Relaxed structures: CdTe

The amount of Ge in CdTe was varied, by putting it in place of one Te atom in cells of 36, 16 and 8 atoms. In each cell the atoms and the lattice relaxed.

Ge substituting for Te in CdTe (P63mc), 5.56% Ge, relaxed in r2SCAN:
{"group": "R3m", "cell": {"a": 13.758, "c": 22.966}, "sites": [["Cd", "3a", 0, 0, 0.1124], ["Cd", "3a", 0, 0, 0.4417], ["Cd", "3a", 0, 0, 0.7699], ["Cd", "9b", 0.1016, 0.2032, 0.6089], ["Cd", "9b", 0.109, 0.5545, 0.9446], ["Cd", "9b", 0.1106, 0.5553, 0.6117], ["Cd", "18c", 0.0011, 0.3359, 0.4441], ["Ge", "3a", 0, 0, 0.6583], ["Te", "3a", 0, 0, 0.3184], ["Te", "3a", 0, 0, 0.9887], ["Te", "9b", 0.1098, 0.2195, 0.822], ["Te", "9b", 0.1099, 0.555, 0.8205], ["Te", "9b", 0.111, 0.222, 0.4856], ["Te", "18c", 0.0021, 0.3297, 0.6534]]}

Ge substituting for Te in CdTe (P63mc), 5.56% Ge, relaxed in PBEsol:
{"group": "R3m", "cell": {"a": 13.625, "c": 22.667}, "sites": [["Cd", "3a", 0, 0, 0.1123], ["Cd", "3a", 0, 0, 0.4421], ["Cd", "3a", 0, 0, 0.7703], ["Cd", "9b", 0.1016, 0.2032, 0.6097], ["Cd", "9b", 0.109, 0.5545, 0.9448], ["Cd", "9b", 0.1104, 0.5552, 0.6117], ["Cd", "18c", 0.0009, 0.3355, 0.444], ["Ge", "3a", 0, 0, 0.6577], ["Te", "3a", 0, 0, 0.3185], ["Te", "3a", 0, 0, 0.9882], ["Te", "9b", 0.1097, 0.2194, 0.8215], ["Te", "9b", 0.1101, 0.555, 0.8204], ["Te", "9b", 0.1111, 0.2221, 0.4859], ["Te", "18c", 0.0023, 0.3301, 0.6532]]}

Ge substituting for Te in CdTe (P63mc), 5.56% Ge, relaxed in r2SCAN+rVV10:
{"group": "R3m", "cell": {"a": 13.662, "c": 22.844}, "sites": [["Cd", "3a", 0, 0, 0.1035], ["Cd", "3a", 0, 0, 0.446], ["Cd", "3a", 0, 0, 0.7747], ["Cd", "9b", 0.1011, 0.2021, 0.9419], ["Cd", "9b", 0.1086, 0.5543, 0.2779], ["Cd", "9b", 0.1105, 0.5553, 0.9453], ["Cd", "18c", 0.0012, 0.3363, 0.7772], ["Ge", "3a", 0, 0, 0.9918], ["Te", "3a", 0, 0, 0.3224], ["Te", "3a", 0, 0, 0.6515], ["Te", "9b", 0.1096, 0.2192, 0.1557], ["Te", "9b", 0.1096, 0.5548, 0.1539], ["Te", "9b", 0.111, 0.2221, 0.8189], ["Te", "18c", 0.0025, 0.3295, 0.9867]]}

Ge substituting for Te in CdTe (P63mc), 12.5% Ge, relaxed in r2SCAN:
16
Lattice="-4.5666 -0.0132 -7.6238 4.5666 -0.0132 -7.6238 -4.5666 -7.8929 -0.0137" pbc="T T T"
Ge -4.567 -5.31 -12.46
Te -2.32 -1.344 -12.411
Cd 0 -2.666 -11.493
Cd -2.435 -6.552 -11.449
Te -6.87 -6.541 -8.61
Te -2.263 -6.541 -8.61
Te 0 -2.656 -8.639
Te -4.567 -2.617 -8.599
Cd -4.567 -5.261 -7.591
Cd -2.254 -1.3 -7.633
Cd 2.254 -1.3 -7.633
Cd 0 -5.243 -7.442
Te -4.567 -5.327 -4.764
Te -2.247 -1.331 -4.787
Cd -2.132 -6.538 -3.825
Cd 0 -2.839 -3.81

Ge substituting for Te in CdTe (P63mc), 12.5% Ge, relaxed in PBEsol:
16
Lattice="-4.5209 -0.0147 -7.5383 4.5209 -0.0147 -7.5383 -4.5209 -7.8037 -0.0153" pbc="T T T"
Ge -4.521 -5.258 -12.325
Te -2.303 -1.333 -12.269
Cd 0 -2.637 -11.373
Cd -2.412 -6.48 -11.325
Te -6.801 -6.465 -8.515
Te -2.241 -6.465 -8.515
Te -4.521 -2.586 -8.501
Te 0 -2.626 -8.546
Cd -4.521 -5.202 -7.5
Cd -2.23 -1.286 -7.544
Cd 2.23 -1.286 -7.544
Cd 0 -5.185 -7.372
Te -4.521 -5.275 -4.704
Te -2.218 -1.318 -4.731
Cd -2.109 -6.465 -3.786
Cd 0 -2.814 -3.765

Ge substituting for Te in CdTe (P63mc), 12.5% Ge, relaxed in r2SCAN+rVV10:
16
Lattice="-4.5299 -0.0175 -7.5963 4.5299 -0.0175 -7.5963 -4.5299 -7.8283 -0.0183" pbc="T T T"
Ge -4.53 -5.267 -12.437
Te -2.313 -1.338 -12.367
Cd 0 -2.647 -11.467
Cd -2.425 -6.5 -11.407
Te -6.815 -6.493 -8.59
Te -2.245 -6.493 -8.59
Te -4.53 -2.595 -8.559
Te 0 -2.642 -8.628
Cd -4.53 -5.224 -7.558
Cd -2.225 -1.295 -7.598
Cd 2.225 -1.295 -7.598
Cd 0 -5.206 -7.423
Te -2.217 -1.321 -4.77
Te -4.53 -5.293 -4.75
Cd -2.105 -6.483 -3.811
Cd 0 -2.832 -3.773

Ge substituting for Te in CdTe (P63mc), 25% Ge, relaxed in r2SCAN (doubtful: the k-mesh, or the interpolation on it, may be too coarse):
8
Lattice="4.4982 0 0 -2.2491 3.8956 0 0 0 15.4346" pbc="T T T"
Cd 0 2.597 0.149
Ge 0 2.597 2.769
Cd 2.249 1.299 3.808
Te 2.249 1.299 6.682
Cd 0 2.597 7.751
Te 0 2.597 10.587
Cd 2.249 1.299 11.648
Te 2.249 1.299 14.465

Ge substituting for Te in CdTe (P63mc), 25% Ge, relaxed in PBEsol (doubtful: the k-mesh, or the interpolation on it, may be too coarse):
8
Lattice="4.4441 0 0 -2.222 3.8487 0 0 0 15.2831" pbc="T T T"
Cd 0 2.566 0.163
Ge 0 2.566 2.76
Cd 2.222 1.283 3.752
Te 2.222 1.283 6.604
Cd 0 2.566 7.67
Te 0 2.566 10.477
Cd 2.222 1.283 11.541
Te 2.222 1.283 14.324

Ge substituting for Te in CdTe (P63mc), 25% Ge, relaxed in r2SCAN+rVV10 (doubtful: the k-mesh, or the interpolation on it, may be too coarse):
8
Lattice="4.4413 0 0 -2.2206 3.8462 0 0 0 15.4764" pbc="T T T"
Cd 0 2.564 0.174
Ge 0 2.564 2.773
Cd 2.221 1.282 3.839
Te 2.221 1.282 6.688
Cd 0 2.564 7.782
Te 0 2.564 10.591
Cd 2.221 1.282 11.692
Te 2.221 1.282 14.475

Ge substituting for Te in CdTe (P63mc), 25% Ge, relaxed in HSE06 (doubtful: the k-mesh, or the interpolation on it, may be too coarse):
8
Lattice="4.5121 0 0 -2.2561 3.9076 0 0 0 15.5344" pbc="T T T"
Cd 0 2.605 0.077
Ge 0 2.605 2.725
Cd 2.256 1.303 3.921
Te 2.256 1.303 6.776
Cd 0 2.605 7.831
Te 0 2.605 10.666
Cd 2.256 1.303 11.707
Te 2.256 1.303 14.531
